Relaxed structures: Cd4Zn2Se2Te3S

Biaxial strain was applied to Cd4Zn2Se2Te3S in the (100) plane. Positive strain is tensile. Indices refer to the conventional cell of the ordered crystal (P1). The atoms and the rest of the lattice relaxed, so that the only stress is the imposed one.

Cd4Zn2Se2Te3S (P1), -1% biaxial strain in the (100) plane, relaxed in HSE06:
12
Lattice="-3.7882 -6.4879 -0.0007 -7.4555 0 -0.001 -0.0398 0.0058 -7.1429" pbc="T T T"
Cd -5.089 -0.136 -7.111
Te -6.198 -6.392 -6.353
Te -2.682 -4.248 -6.355
Se -6.261 -2.3 -6.171
Zn -6.374 -2.3 -3.663
Cd -2.588 -4.158 -3.532
Cd -2.327 -0.018 -3.53
S -8.573 -2.173 -2.817
Te -5.066 -0.138 -2.79
Se -5.115 -4.188 -2.631
Cd -8.553 -2.17 -0.264
Zn -5.101 -4.18 -0.144

Cd4Zn2Se2Te3S (P1), -1% biaxial strain in the (100) plane, relaxed in PBEsol:
12
Lattice="-3.7431 -6.411 0.0001 -7.3669 0.0001 0.0002 -0.0382 0.0059 -7.067" pbc="T T T"
Cd -5.031 -0.137 -7.034
Te -6.121 -6.312 -6.285
Te -2.655 -4.194 -6.287
Se -6.186 -2.278 -6.094
Zn -6.296 -2.275 -3.625
Cd -2.557 -4.108 -3.493
Cd -2.295 -0.018 -3.491
S -8.463 -2.148 -2.791
Te -5.007 -0.142 -2.761
Se -5.056 -4.134 -2.596
Cd -8.448 -2.144 -0.268
Zn -5.043 -4.128 -0.144

Cd4Zn2Se2Te3S (P1), -1% biaxial strain in the (100) plane, relaxed in r2SCAN:
12
Lattice="-3.782 -6.478 -0.0018 -7.4326 -0.0063 -0.0042 -0.0428 0.0063 -7.1236" pbc="T T T"
Cd -5.079 -0.145 -7.092
Te -6.181 -6.376 -6.343
Te -2.685 -4.235 -6.344
Se -6.242 -2.308 -6.144
Zn -6.357 -2.304 -3.656
Cd -2.592 -4.15 -3.522
Cd -2.318 -0.017 -3.52
S -8.541 -2.179 -2.823
Te -5.06 -0.151 -2.789
Se -5.115 -4.176 -2.615
Cd -8.518 -2.173 -0.274
Zn -5.089 -4.173 -0.143

Cd4Zn2Se2Te3S (P1), +1% biaxial strain in the (100) plane, relaxed in HSE06:
12
Lattice="-3.8647 -6.6189 -0.0009 -7.6061 0 -0.0012 -0.0408 0.0058 -7.0403" pbc="T T T"
Cd -5.189 -0.132 -6.987
Te -6.329 -6.516 -6.285
Te -2.74 -4.339 -6.287
Se -6.382 -2.342 -6.109
Zn -6.508 -2.346 -3.596
Cd -2.632 -4.244 -3.455
Cd -2.376 -0.025 -3.453
S -8.746 -2.218 -2.79
Te -5.167 -0.142 -2.776
Se -5.216 -4.275 -2.621
Cd -8.732 -2.213 -0.223
Zn -5.203 -4.265 -0.133

Cd4Zn2Se2Te3S (P1), +1% biaxial strain in the (100) plane, relaxed in PBEsol:
12
Lattice="-3.8187 -6.5405 -0.0001 -7.5157 0.0001 -0.0003 -0.0394 0.0061 -6.9592" pbc="T T T"
Cd -5.129 -0.132 -6.903
Te -6.25 -6.433 -6.214
Te -2.713 -4.285 -6.216
Se -6.304 -2.319 -6.029
Zn -6.43 -2.32 -3.553
Cd -2.601 -4.192 -3.411
Cd -2.344 -0.026 -3.41
S -8.635 -2.192 -2.763
Te -5.108 -0.146 -2.747
Se -5.157 -4.219 -2.587
Cd -8.626 -2.186 -0.224
Zn -5.143 -4.212 -0.131

Cd4Zn2Se2Te3S (P1), +1% biaxial strain in the (100) plane, relaxed in r2SCAN:
12
Lattice="-3.8584 -6.6089 -0.0019 -7.5828 -0.0064 -0.0041 -0.0434 0.0064 -7.018" pbc="T T T"
Cd -5.178 -0.139 -6.962
Te -6.31 -6.498 -6.272
Te -2.744 -4.326 -6.273
Se -6.361 -2.351 -6.082
Zn -6.491 -2.351 -3.588
Cd -2.635 -4.236 -3.441
Cd -2.368 -0.025 -3.439
S -8.712 -2.224 -2.794
Te -5.161 -0.157 -2.773
Se -5.216 -4.262 -2.607
Cd -8.698 -2.215 -0.23
Zn -5.191 -4.258 -0.134

Cd4Zn2Se2Te3S (P1), +2% biaxial strain in the (100) plane, relaxed in HSE06:
12
Lattice="-3.903 -6.6845 -0.0011 -7.6814 0 -0.0013 -0.0413 0.0058 -6.9902" pbc="T T T"
Cd -5.239 -0.131 -6.926
Te -6.393 -6.579 -6.252
Te -2.768 -4.385 -6.253
Se -6.443 -2.363 -6.077
Zn -6.575 -2.37 -3.563
Cd -2.655 -4.287 -3.418
Cd -2.4 -0.028 -3.417
S -8.832 -2.24 -2.777
Te -5.218 -0.143 -2.768
Se -5.267 -4.318 -2.615
Cd -8.821 -2.235 -0.204
Zn -5.254 -4.308 -0.127

Cd4Zn2Se2Te3S (P1), +2% biaxial strain in the (100) plane, relaxed in PBEsol:
12
Lattice="-3.8565 -6.6053 -0.0003 -7.5901 0.0001 -0.0005 -0.04 0.0061 -6.9062" pbc="T T T"
Cd -5.178 -0.13 -6.839
Te -6.314 -6.495 -6.179
Te -2.741 -4.33 -6.18
Se -6.364 -2.339 -5.996
Zn -6.496 -2.343 -3.517
Cd -2.623 -4.235 -3.372
Cd -2.369 -0.029 -3.371
S -8.72 -2.214 -2.749
Te -5.158 -0.148 -2.74
Se -5.207 -4.262 -2.581
Cd -8.714 -2.207 -0.205
Zn -5.194 -4.254 -0.124

Cd4Zn2Se2Te3S (P1), +2% biaxial strain in the (100) plane, relaxed in r2SCAN:
12
Lattice="-3.8966 -6.6743 -0.002 -7.6578 -0.0065 -0.0041 -0.0437 0.0063 -6.9661" pbc="T T T"
Cd -5.227 -0.137 -6.898
Te -6.374 -6.56 -6.238
Te -2.773 -4.37 -6.238
Se -6.421 -2.372 -6.05
Zn -6.558 -2.375 -3.554
Cd -2.657 -4.279 -3.402
Cd -2.392 -0.029 -3.4
S -8.798 -2.246 -2.78
Te -5.212 -0.16 -2.765
Se -5.267 -4.305 -2.601
Cd -8.787 -2.237 -0.21
Zn -5.243 -4.3 -0.129

Cd4Zn2Se2Te3S (P1), +2% biaxial strain in the (100) plane, other dimensions held, relaxed in HSE06:
12
Lattice="-3.903 -6.6845 -0.0008 -7.6814 0 -0.001 -0.041 0.0059 -7.0918" pbc="T T T"
Cd -5.24 -0.133 -7.04
Te -6.393 -6.581 -6.333
Te -2.766 -4.385 -6.334
Se -6.445 -2.363 -6.157
Zn -6.573 -2.369 -3.618
Cd -2.656 -4.287 -3.484
Cd -2.4 -0.025 -3.482
S -8.832 -2.239 -2.807
Te -5.216 -0.141 -2.795
Se -5.266 -4.318 -2.64
Cd -8.821 -2.236 -0.219
Zn -5.255 -4.308 -0.13

Cd4Zn2Se2Te3S (P1), +2% biaxial strain in the (100) plane, other dimensions held, relaxed in PBEsol:
12
Lattice="-3.8565 -6.6053 0 -7.5901 0.0001 0 -0.0396 0.0062 -7.0127" pbc="T T T"
Cd -5.179 -0.133 -6.959
Te -6.313 -6.498 -6.264
Te -2.738 -4.33 -6.266
Se -6.366 -2.34 -6.079
Zn -6.494 -2.342 -3.576
Cd -2.625 -4.234 -3.441
Cd -2.368 -0.026 -3.44
S -8.72 -2.213 -2.78
Te -5.157 -0.146 -2.767
Se -5.206 -4.262 -2.606
Cd -8.713 -2.208 -0.22
Zn -5.194 -4.254 -0.129

Cd4Zn2Se2Te3S (P1), +2% biaxial strain in the (100) plane, other dimensions held, relaxed in r2SCAN:
12
Lattice="-3.8966 -6.6743 -0.0018 -7.6578 -0.0065 -0.0041 -0.0437 0.0065 -7.0712" pbc="T T T"
Cd -5.229 -0.14 -7.017
Te -6.374 -6.563 -6.322
Te -2.771 -4.371 -6.322
Se -6.424 -2.373 -6.131
Zn -6.557 -2.374 -3.611
Cd -2.659 -4.279 -3.47
Cd -2.391 -0.025 -3.469
S -8.797 -2.245 -2.812
Te -5.211 -0.157 -2.794
Se -5.266 -4.305 -2.626
Cd -8.786 -2.238 -0.226
Zn -5.243 -4.3 -0.132
